Relaxed structures: BaHgF2Cl2

In BaHgF2Cl2, every Hg atom was replaced by Zn or Cd. Each began in the structure of BaHgF2Cl2, and the atoms and the lattice relaxed within its symmetry.

BaHgF2Cl2 (R-3m), unstable to distortion according to a learned potential, relaxed in PBEsol (VASP):
{"group": "R-3m", "cell": {"a": 5.195, "c": 19.339}, "sites": [["Ba", "3b", 0, 0, 0.5], ["Cl", "6c", 0, 0, 0.1205], ["F", "6c", 0, 0, 0.3727], ["Hg", "3a", 0, 0, 0]]}

BaZnF2Cl2 (R-3m), unstable to distortion according to a learned potential, relaxed in PBEsol (VASP):
{"group": "R-3m", "cell": {"a": 5.154, "c": 18.026}, "sites": [["Ba", "3b", 0, 0, 0.5], ["Cl", "6c", 0, 0, 0.1181], ["F", "6c", 0, 0, 0.3629], ["Zn", "3a", 0, 0, 0]]}

BaCdF2Cl2 (R-3m), held on the lattice of BaHgF2Cl2, relaxed in PBEsol (VASP) (doubtful):
{"group": "R-3m", "cell": {"a": 5.194, "c": 19.341}, "sites": [["Ba", "3b", 0, 0, 0.5], ["Cd", "3a", 0, 0, 0], ["Cl", "6c", 0, 0, 0.1221], ["F", "6c", 0, 0, 0.3705]]}
